Relaxed structures: Ta6SnPb

One point defect at a time was put into Ta6SnPb: Pb vacancy; Sn vacancy; Ta-on-Sn antisite. The perfect cell has 32 atoms. Its lattice was held, and the atoms relaxed.

A neutral Pb vacancy in Ta6SnPb (Pm-3), 32-atom cell, relaxed in PBEsol (VASP):
{"group": "Im-3", "cell": {"a": 10.573}, "sites": [["Pb", "6b", 0, 0, 0.5], ["Sn", "8c", 0.25, 0.25, 0.25], ["Ta", "24g", 0, 0.1258, 0.2374], ["Ta", "24g", 0, 0.3742, 0.2512]]}

A neutral Sn vacancy in Ta6SnPb (Pm-3), 32-atom cell, relaxed in PBEsol (VASP):
{"group": "Im-3", "cell": {"a": 10.573}, "sites": [["Pb", "8c", 0.25, 0.25, 0.25], ["Sn", "6b", 0, 0, 0.5], ["Ta", "24g", 0, 0.2413, 0.124], ["Ta", "24g", 0, 0.251, 0.3754]]}

A neutral Ta-on-Sn antisite in Ta6SnPb (Pm-3), 32-atom cell, relaxed in PBEsol (VASP):
{"group": "Im-3", "cell": {"a": 10.573}, "sites": [["Pb", "8c", 0.25, 0.25, 0.25], ["Sn", "6b", 0, 0, 0.5], ["Ta", "2a", 0, 0, 0], ["Ta", "24g", 0, 0.247, 0.1231], ["Ta", "24g", 0, 0.2484, 0.377]]}
